Relaxed structures: WSSe

One point defect at a time was put into WSSe: S vacancy (site 1 of 2); S vacancy (site 2 of 2). The perfect cell has 48 atoms. Its lattice was held, and the atoms relaxed.

A neutral S vacancy (site 1 of 2) in WSSe (P-6m2), 48-atom cell, relaxed in r2SCAN+D3(BJ):
{"group": "P3m1", "cell": {"a": 6.461, "c": 25.508}, "sites": [["S", "1a", 0, 0, 0.4391], ["S", "1a", 0, 0, 0.5598], ["S", "1b", "1/3", "2/3", 0.6806], ["S", "3d", 0.0005, 0.5002, 0.4391], ["S", "3d", 0.332, 0.166, 0.3194], ["S", "3d", 0.3333, 0.1667, 0.6807], ["S", "3d", 0.5001, 0.0002, 0.5598], ["Se", "1a", 0, 0, 0.0662], ["Se", "1a", 0, 0, 0.9338], ["Se", "1b", "1/3", "2/3", 0.1926], ["Se", "1b", "1/3", "2/3", 0.8071], ["Se", "3d", 0, 0.5, 0.9338], ["Se", "3d", 0.3333, 0.1667, 0.8071], ["Se", "3d", 0.3381, 0.1691, 0.1941], ["Se", "3d", 0.5, 0, 0.0662], ["W", "1a", 0, 0, 0.2601], ["W", "1a", 0, 0, 0.7406], ["W", "1b", "1/3", "2/3", 0.4996], ["W", "1b", "1/3", "2/3", 0], ["W", "3d", 0.0092, 0.5046, 0.2598], ["W", "3d", 0.3333, 0.1667, 0.4994], ["W", "3d", 0.3334, 0.1667, 0], ["W", "3d", 0.5, 0, 0.7405]]}

A neutral S vacancy (site 1 of 2) in WSSe (P-6m2), 48-atom cell, relaxed in PBE+D3(BJ):
{"group": "P3m1", "cell": {"a": 6.429, "c": 24.953}, "sites": [["S", "1a", 0, 0, 0.4373], ["S", "1a", 0, 0, 0.5618], ["S", "1b", "1/3", "2/3", 0.6791], ["S", "3d", 0.0006, 0.5003, 0.4373], ["S", "3d", 0.3323, 0.1661, 0.3208], ["S", "3d", 0.3333, 0.1667, 0.6791], ["S", "3d", 0.5001, 0.0002, 0.5619], ["Se", "1a", 0, 0, 0.0685], ["Se", "1a", 0, 0, 0.9315], ["Se", "1b", "1/3", "2/3", 0.1897], ["Se", "1b", "1/3", "2/3", 0.8097], ["Se", "3d", 0, 0.5, 0.9315], ["Se", "3d", 0.3333, 0.1667, 0.8097], ["Se", "3d", 0.3383, 0.1691, 0.1915], ["Se", "3d", 0.5, 0, 0.0685], ["W", "1a", 0, 0, 0.2598], ["W", "1a", 0, 0, 0.7409], ["W", "1b", "1/3", "2/3", 0], ["W", "1b", "1/3", "2/3", 0.4997], ["W", "3d", 0.0099, 0.505, 0.2594], ["W", "3d", 0.3333, 0.1667, 0.4996], ["W", "3d", 0.3334, 0.1667, 0], ["W", "3d", 0.5, 0, 0.7409]]}

A neutral S vacancy (site 2 of 2) in WSSe (P-6m2), 48-atom cell, relaxed in r2SCAN+D3(BJ):
{"group": "P3m1", "cell": {"a": 6.461, "c": 25.508}, "sites": [["S", "1a", 0, 0, 0.5596], ["S", "1b", "1/3", "2/3", 0.3197], ["S", "1b", "1/3", "2/3", 0.6808], ["S", "3d", 0.0022, 0.5011, 0.4393], ["S", "3d", 0.3329, 0.1664, 0.3197], ["S", "3d", 0.3333, 0.1666, 0.6808], ["S", "3d", 0.5029, 0.0057, 0.5594], ["Se", "1a", 0, 0, 0.0664], ["Se", "1a", 0, 0, 0.934], ["Se", "1b", "1/3", "2/3", 0.1933], ["Se", "1b", "1/3", "2/3", 0.8073], ["Se", "3d", 0, 0.5, 0.0664], ["Se", "3d", 0.3333, 0.1667, 0.8073], ["Se", "3d", 0.3335, 0.1667, 0.1932], ["Se", "3d", 0.5, 0, 0.934], ["W", "1a", 0, 0, 0.2597], ["W", "1a", 0, 0, 0.7407], ["W", "1b", "1/3", "2/3", 0.0002], ["W", "1b", "1/3", "2/3", 0.4995], ["W", "3d", 0.3266, 0.1633, 0.4993], ["W", "3d", 0.3333, 0.1667, 0.0002], ["W", "3d", 0.5, 0, 0.2598], ["W", "3d", 0.5, 0, 0.7407]]}

A neutral S vacancy (site 2 of 2) in WSSe (P-6m2), 48-atom cell, relaxed in PBE+D3(BJ):
{"group": "P3m1", "cell": {"a": 6.429, "c": 24.953}, "sites": [["S", "1a", 0, 0, 0.5619], ["S", "1b", "1/3", "2/3", 0.3211], ["S", "1b", "1/3", "2/3", 0.6792], ["S", "3d", 0.0022, 0.5011, 0.4376], ["S", "3d", 0.3328, 0.1664, 0.3211], ["S", "3d", 0.3333, 0.1666, 0.6792], ["S", "3d", 0.5031, 0.0062, 0.5613], ["Se", "1a", 0, 0, 0.0687], ["Se", "1a", 0, 0, 0.9317], ["Se", "1b", "1/3", "2/3", 0.1905], ["Se", "1b", "1/3", "2/3", 0.8098], ["Se", "3d", 0, 0.5, 0.0687], ["Se", "3d", 0.3334, 0.1667, 0.8099], ["Se", "3d", 0.3335, 0.1667, 0.1905], ["Se", "3d", 0.5, 0, 0.9317], ["W", "1a", 0, 0, 0.2593], ["W", "1a", 0, 0, 0.741], ["W", "1b", "1/3", "2/3", 0.0002], ["W", "1b", "1/3", "2/3", 0.4996], ["W", "3d", 0.3257, 0.1628, 0.4994], ["W", "3d", 0.3333, 0.1667, 0.0002], ["W", "3d", 0.5, 0, 0.2594], ["W", "3d", 0.5, 0, 0.741]]}
